Relaxed structures: ZnSnP2

A uniaxial stress strained ZnSnP2 along [001]. Positive strain is tensile. The atoms and the rest of the lattice relaxed, so that the only stress is the imposed one.

ZnSnP2 (I-42d), -3% uniaxial strain along [001], relaxed in PBEsol (VASP):
{"group": "I-42d", "cell": {"a": 5.682, "c": 10.944}, "sites": [["P", "8d", 0.2266, 0.25, 0.125], ["Sn", "4b", 0, 0, 0.5], ["Zn", "4a", 0, 0, 0]]}

ZnSnP2 (I-42d), -1.5% uniaxial strain along [001], relaxed in PBEsol (VASP):
{"group": "I-42d", "cell": {"a": 5.652, "c": 11.113}, "sites": [["P", "8d", 0.2263, 0.25, 0.125], ["Sn", "4b", 0, 0, 0.5], ["Zn", "4a", 0, 0, 0]]}

ZnSnP2 (I-42d), +1.5% uniaxial strain along [001], relaxed in PBEsol (VASP):
{"group": "I-42d", "cell": {"a": 5.596, "c": 11.451}, "sites": [["P", "8d", 0.2257, 0.25, 0.125], ["Sn", "4b", 0, 0, 0.5], ["Zn", "4a", 0, 0, 0]]}

ZnSnP2 (I-42d), +3% uniaxial strain along [001], relaxed in PBEsol (VASP):
{"group": "I-42d", "cell": {"a": 5.569, "c": 11.621}, "sites": [["P", "8d", 0.2254, 0.25, 0.125], ["Sn", "4b", 0, 0, 0.5], ["Zn", "4a", 0, 0, 0]]}

ZnSnP2 (I-42d), +3% uniaxial strain along [001], other dimensions held, relaxed in PBEsol (VASP):
{"group": "I-42d", "cell": {"a": 5.623, "c": 11.621}, "sites": [["P", "8d", 0.2263, 0.25, 0.125], ["Sn", "4b", 0, 0, 0.5], ["Zn", "4a", 0, 0, 0]]}
